Relaxed structures: CsRbOsO4

Films of CsRbOsO4 with (100) faces were cut to different thicknesses. Each has the bulk's composition, and bare surfaces. The in-plane lattice was held at the bulk's, and all atoms relaxed.

CsRbOsO4 (I-4), relaxed in HSE06:
{"group": "I-4", "cell": {"a": 6.742, "c": 8.552}, "sites": [["Cs", "2a", 0, 0, 0], ["O", "8g", 0.1601, 0.6884, 0.6828], ["Os", "2d", 0, 0.5, 0.75], ["Rb", "2b", 0, 0, 0.5]]}

CsRbOsO4 (I-4), relaxed in PBEsol:
{"group": "I-4", "cell": {"a": 6.623, "c": 8.401}, "sites": [["Cs", "2a", 0, 0, 0], ["O", "8g", 0.1676, 0.6932, 0.6864], ["Os", "2d", 0, 0.5, 0.75], ["Rb", "2b", 0, 0, 0.5]]}

The (100) surface of CsRbOsO4 (I-4), 6.6 Å film, relaxed in HSE06:
14
Lattice="6.7419 0 0 0 8.5517 0 0 0 18.8712" pbc="T T F"
Cs 3.596 4.432 7.022
O 1.573 6.567 7.044
O 6.518 4.697 7.583
O 5.068 6.89 7.569
Os 0.005 6.432 7.826
Rb 3.008 8.357 8.542
O 0.359 7.523 9.177
O 3.012 3.247 9.694
Rb 0.363 4.081 10.329
Os 3.366 2.156 11.046
O 3.595 0.421 11.288
O 5.045 2.614 11.302
Cs 6.517 0.156 11.849
O 1.798 2.291 11.828

The (100) surface of CsRbOsO4 (I-4), 6.6 Å film, relaxed in PBEsol:
14
Lattice="6.6231 0 0 0 8.4008 0 0 0 18.8712" pbc="T T F"
Cs 3.548 4.296 7.076
O 1.616 6.408 7.072
O 4.937 6.734 7.505
O 6.417 4.564 7.622
Os 0.01 6.322 7.81
Rb 2.973 8.229 8.53
O 0.319 7.551 9.065
O 2.993 3.351 9.807
Rb 0.338 4.029 10.341
Os 3.302 2.121 11.061
O 3.518 0.364 11.249
O 4.998 2.533 11.366
Cs 6.387 0.096 11.795
O 1.696 2.208 11.799

The (100) surface of CsRbOsO4 (I-4), 6.6 Å film, relaxed in r2SCAN:
14
Lattice="6.7067 0 0 0 8.365 0 0 0 18.8712" pbc="T T F"
Cs 3.552 4.283 6.984
O 1.598 6.468 7.016
O 6.521 4.556 7.488
O 5.017 6.726 7.537
Os 0.012 6.299 7.777
Rb 3.009 8.19 8.593
O 0.34 7.395 9.149
O 3.014 3.212 9.723
Rb 0.344 4.007 10.278
Os 3.342 2.117 11.094
O 5.043 2.544 11.335
O 3.539 0.374 11.383
Cs 6.509 0.1 11.887
O 1.755 2.285 11.855

The (100) surface of CsRbOsO4 (I-4), 13.2 Å film, relaxed in HSE06:
28
Lattice="6.7419 0 0 0 8.5517 0 0 0 25.4946" pbc="T T F"
O 1.332 6.676 6.793
O 6.253 4.743 6.969
Cs 3.479 4.326 7.489
Os 0.036 6.158 7.851
Rb 2.923 8.361 8.367
O 5.175 6.636 8.455
O 0.9 6.56 9.358
O 4.34 2.058 9.753
O 1.742 1.974 10.137
Rb 6.697 4.273 10.944
Os 3.189 2.425 11.046
Cs 6.285 8.549 11.05
O 2.491 3.807 11.871
O 4.199 1.866 12.383
O 5.914 6.142 13.112
O 0.88 8.083 13.624
Cs 3.827 4.273 14.444
Os 0.182 6.701 14.449
Rb 3.416 8.549 14.551
O 1.629 6.25 15.358
O 5.773 6.334 15.742
O 2.471 2.284 16.137
O 4.938 2.36 17.04
Rb 0.448 4.085 17.128
Os 3.335 1.883 17.644
Cs 6.634 0.05 18.006
O 3.86 0.467 18.526
O 2.039 2.4 18.701

The (100) surface of CsRbOsO4 (I-4), 13.2 Å film, relaxed in PBEsol:
28
Lattice="6.6231 0 0 0 8.4008 0 0 0 25.4946" pbc="T T F"
O 1.13 6.751 6.775
O 5.854 4.866 6.875
Cs 3.253 4.343 7.819
Os 6.561 6.108 7.896
Rb 2.868 8.238 8.364
O 5.046 6.482 8.793
O 0.985 6.325 9.346
O 4.308 1.983 9.791
O 1.696 1.907 10.094
Rb 6.51 4.129 10.923
Os 3.122 2.326 11.079
Cs 6.194 8.316 11.06
O 2.355 3.657 11.951
O 4.146 1.775 12.423
O 5.788 5.975 13.072
O 0.956 7.858 13.544
Cs 3.741 4.116 14.435
Os 0.19 6.526 14.416
Rb 3.424 8.33 14.572
O 1.616 6.107 15.401
O 5.627 6.183 15.703
O 2.326 2.125 16.149
O 4.889 2.282 16.702
Rb 0.444 4.037 17.131
Os 3.374 1.908 17.599
Cs 0.058 0.142 17.676
O 4.081 0.665 18.619
O 2.182 2.551 18.719

The (100) surface of CsRbOsO4 (I-4), 13.2 Å film, relaxed in r2SCAN:
28
Lattice="6.7067 0 0 0 8.365 0 0 0 25.4946" pbc="T T F"
O 1.115 6.775 6.718
O 5.956 4.853 6.798
Cs 3.285 4.287 7.714
Os 6.658 6.08 7.834
Rb 2.946 8.182 8.327
O 5.155 6.418 8.767
O 1.023 6.247 9.271
O 4.374 2.047 9.785
O 1.76 1.912 10.034
Rb 6.559 4.101 10.887
Cs 6.303 8.294 11.033
Os 3.157 2.331 11.058
O 2.361 3.636 11.936
O 4.162 1.757 12.404
O 5.898 5.939 13.091
O 0.993 7.819 13.559
Os 0.197 6.514 14.437
Cs 3.757 4.111 14.462
Rb 3.501 8.283 14.607
O 1.594 6.095 15.461
O 5.686 6.23 15.709
O 2.331 2.064 16.223
O 4.905 2.235 16.728
Rb 0.407 3.999 17.168
Os 3.402 1.898 17.66
Cs 0.069 0.105 17.78
O 4.104 0.67 18.697
O 2.239 2.593 18.776

The (100) surface of CsRbOsO4 (I-4), 16.6 Å film, relaxed in HSE06:
35
Lattice="6.7419 0 0 0 8.5517 0 0 0 28.8062" pbc="T T F"
O 5.169 6.185 6.674
O 0.597 7.728 6.846
Cs 3.364 4.051 7.713
Os 6.449 6.577 7.802
Rb 3.082 7.938 7.982
O 1.124 5.87 8.63
O 5.401 6.54 9.245
O 2.336 1.635 9.567
O 4.675 2.687 10.122
Cs 6.612 0.31 11.009
Os 3.254 2.114 10.999
Rb 6.663 4.684 11.005
O 1.884 2.726 11.92
O 4.123 1.414 12.364
O 1.017 6.956 13.083
O 5.419 5.805 13.386
Cs 3.371 3.805 14.403
Os 0 6.377 14.403
Rb 3.371 7.997 14.403
O 1.323 5.805 15.42
O 5.725 6.956 15.723
O 2.619 1.414 16.442
O 4.858 2.726 16.886
Cs 0.13 0.31 17.797
Os 3.488 2.114 17.807
Rb 0.079 4.684 17.801
O 2.067 2.687 18.685
O 4.406 1.635 19.239
O 1.341 6.54 19.562
O 5.618 5.87 20.176
Rb 3.66 7.938 20.824
Os 0.293 6.577 21.004
Cs 3.378 4.051 21.093
O 6.145 7.728 21.96
O 1.573 6.185 22.133

The (100) surface of CsRbOsO4 (I-4), 16.6 Å film, relaxed in PBEsol:
35
Lattice="6.6231 0 0 0 8.4008 0 0 0 28.8062" pbc="T T F"
O 5.147 6.055 6.705
O 0.641 7.664 6.954
Cs 3.35 4.069 7.876
Os 6.373 6.482 7.893
Rb 3.074 7.874 8.101
O 1.175 5.874 8.81
O 5.258 6.326 9.298
O 2.232 1.684 9.612
O 4.635 2.6 10.154
Cs 6.505 0.247 11.046
Os 3.2 2.062 11.056
Rb 6.581 4.572 11.053
O 1.832 2.632 12.031
O 4.098 1.345 12.41
O 1.047 6.774 13.073
O 5.292 5.699 13.354
Cs 3.312 3.734 14.403
Os 0 6.233 14.403
Rb 3.312 7.837 14.403
O 1.331 5.699 15.452
O 5.576 6.774 15.733
O 2.525 1.345 16.396
O 4.792 2.632 16.775
Os 3.423 2.062 17.75
Cs 0.118 0.247 17.76
Rb 0.042 4.572 17.753
O 1.988 2.6 18.653
O 4.391 1.684 19.194
O 1.365 6.326 19.509
O 5.448 5.874 19.996
Rb 3.549 7.874 20.705
Cs 3.273 4.069 20.93
Os 0.25 6.482 20.913
O 5.982 7.664 21.852
O 1.476 6.055 22.101

The (100) surface of CsRbOsO4 (I-4), 16.6 Å film, relaxed in r2SCAN:
35
Lattice="6.7067 0 0 0 8.365 0 0 0 28.8062" pbc="T T F"
O 5.206 6.073 6.629
O 0.622 7.671 6.912
Cs 3.365 4.012 7.745
Os 6.437 6.468 7.821
Rb 3.105 7.833 8.045
O 1.153 5.826 8.717
O 5.327 6.308 9.226
O 2.236 1.679 9.587
O 4.648 2.584 10.103
Cs 6.574 0.227 11.028
Os 3.22 2.055 11.019
Rb 6.655 4.526 10.997
O 1.87 2.64 12.005
O 4.122 1.326 12.361
O 1.072 6.741 13.096
O 5.398 5.667 13.328
Cs 3.353 3.743 14.403
Os 0 6.2 14.403
Rb 3.353 7.811 14.403
O 1.308 5.667 15.479
O 5.635 6.741 15.711
O 2.585 1.326 16.445
O 4.837 2.64 16.801
Cs 0.133 0.227 17.778
Os 3.486 2.055 17.787
Rb 0.051 4.526 17.809
O 2.059 2.584 18.703
O 4.471 1.679 19.219
O 1.38 6.308 19.58
O 5.554 5.826 20.089
Rb 3.602 7.833 20.761
Os 0.269 6.468 20.985
Cs 3.342 4.012 21.061
O 6.085 7.671 21.895
O 1.501 6.073 22.177
